Relaxed structures: AuCuSn2

A uniaxial stress strained AuCuSn2 along [1-100]. Positive strain is tensile. The atoms and the rest of the lattice relaxed, so that the only stress is the imposed one.

AuCuSn2 (P-3m1), -1.5% uniaxial strain along [1-100], relaxed in PBE (GPAW):
{"group": "C2/m", "cell": {"a": 7.341, "b": 4.353, "c": 5.353, "beta": 90.17}, "sites": [["Au", "2c", 0, 0, 0.5], ["Cu", "2a", 0, 0, 0], ["Sn", "4i", 0.1629, 0.5, 0.7724]]}

AuCuSn2 (P-3m1), -0.75% uniaxial strain along [1-100], relaxed in PBE (GPAW):
{"group": "C2/m", "cell": {"a": 7.397, "b": 4.328, "c": 5.35, "beta": 90.07}, "sites": [["Au", "2c", 0, 0, 0.5], ["Cu", "2a", 0, 0, 0], ["Sn", "4i", 0.1648, 0.5, 0.7724]]}

AuCuSn2 (P-3m1), +0.75% uniaxial strain along [1-100], relaxed in PBE (GPAW):
{"group": "C2/m", "cell": {"a": 7.509, "b": 4.279, "c": 5.344, "beta": 90.05}, "sites": [["Au", "2c", 0, 0, 0.5], ["Cu", "2a", 0, 0, 0], ["Sn", "4i", 0.1684, 0.5, 0.2277]]}

AuCuSn2 (P-3m1), +1.5% uniaxial strain along [1-100], relaxed in PBE (GPAW):
{"group": "C2/m", "cell": {"a": 7.564, "b": 4.257, "c": 5.34, "beta": 90.15}, "sites": [["Au", "2c", 0, 0, 0.5], ["Cu", "2a", 0, 0, 0], ["Sn", "4i", 0.17, 0.5, 0.2282]]}

AuCuSn2 (P-3m1), +1.5% uniaxial strain along [1-100], other dimensions held, relaxed in PBE (GPAW):
{"group": "C2/m", "cell": {"a": 7.564, "b": 4.303, "c": 5.347, "beta": 90.0}, "sites": [["Au", "2c", 0, 0, 0.5], ["Cu", "2a", 0, 0, 0], ["Sn", "4i", 0.1687, 0.5, 0.7718]]}
